Relaxed structures: In4As3Sb

In In4As3Sb, every In atom was replaced by Al or Ga. Each began in the structure of In4As3Sb, and the atoms and the lattice relaxed within its symmetry.

In4As3Sb (P-4m2), relaxed in r2SCAN+SOC (our DFT code):
{"group": "P-4m2", "cell": {"a": 4.403, "c": 12.423}, "sites": [["As", "1b", 0.5, 0.5, 0], ["As", "2e", 0, 0, 0.2408], ["In", "2g", 0, 0.5, 0.3615], ["In", "2g", 0, 0.5, 0.8798], ["Sb", "1c", 0.5, 0.5, 0.5]]}

In4As3Sb (P-4m2), relaxed in MS-B86bl (VASP):
{"group": "P-4m2", "cell": {"a": 4.424, "c": 12.513}, "sites": [["As", "1b", 0.5, 0.5, 0], ["As", "2e", 0, 0, 0.2419], ["In", "2g", 0, 0.5, 0.3628], ["In", "2g", 0, 0.5, 0.8791], ["Sb", "1c", 0.5, 0.5, 0.5]]}

Al4As3Sb (P-4m2), relaxed in r2SCAN+SOC (our DFT code):
{"group": "P-4m2", "cell": {"a": 4.104, "c": 11.597}, "sites": [["Al", "2g", 0, 0.5, 0.3599], ["Al", "2g", 0, 0.5, 0.8803], ["As", "1b", 0.5, 0.5, 0], ["As", "2e", 0, 0, 0.2396], ["Sb", "1c", 0.5, 0.5, 0.5]]}

Al4As3Sb (P-4m2), relaxed in MS-B86bl (VASP):
{"group": "P-4m2", "cell": {"a": 4.134, "c": 11.688}, "sites": [["Al", "2g", 0, 0.5, 0.3599], ["Al", "2g", 0, 0.5, 0.8802], ["As", "1b", 0.5, 0.5, 0], ["As", "2e", 0, 0, 0.2397], ["Sb", "1c", 0.5, 0.5, 0.5]]}

Ga4As3Sb (P-4m2), relaxed in PBEsol (our DFT code):
{"group": "P-4m2", "cell": {"a": 4.089, "c": 11.509}, "sites": [["As", "1b", 0.5, 0.5, 0], ["As", "2e", 0, 0, 0.2408], ["Ga", "2g", 0, 0.5, 0.3613], ["Ga", "2g", 0, 0.5, 0.8797], ["Sb", "1c", 0.5, 0.5, 0.5]]}

Ga4As3Sb (P-4m2), relaxed in r2SCAN+SOC (our DFT code):
{"group": "P-4m2", "cell": {"a": 4.095, "c": 11.545}, "sites": [["As", "1b", 0.5, 0.5, 0], ["As", "2e", 0, 0, 0.2408], ["Ga", "2g", 0, 0.5, 0.3613], ["Ga", "2g", 0, 0.5, 0.8797], ["Sb", "1c", 0.5, 0.5, 0.5]]}

Ga4As3Sb (P-4m2), relaxed in MS-B86bl (VASP):
{"group": "P-4m2", "cell": {"a": 4.129, "c": 11.658}, "sites": [["As", "1b", 0.5, 0.5, 0], ["As", "2e", 0, 0, 0.2416], ["Ga", "2g", 0, 0.5, 0.3624], ["Ga", "2g", 0, 0.5, 0.8793], ["Sb", "1c", 0.5, 0.5, 0.5]]}

Ga4As3Sb (P-4m2), held on the lattice of In4As3Sb, relaxed in r2SCAN+SOC (our DFT code):
{"group": "P-4m2", "cell": {"a": 4.403, "c": 12.423}, "sites": [["As", "1b", 0.5, 0.5, 0], ["As", "2e", 0, 0, 0.2415], ["Ga", "2g", 0, 0.5, 0.3626], ["Ga", "2g", 0, 0.5, 0.8795], ["Sb", "1c", 0.5, 0.5, 0.5]]}

Ga4As3Sb (P-4m2), held on the lattice of In4As3Sb, relaxed in MS-B86bl (VASP):
{"group": "P-4m2", "cell": {"a": 4.424, "c": 12.514}, "sites": [["As", "1b", 0.5, 0.5, 0], ["As", "2e", 0, 0, 0.2413], ["Ga", "2g", 0, 0.5, 0.3618], ["Ga", "2g", 0, 0.5, 0.8794], ["Sb", "1c", 0.5, 0.5, 0.5]]}
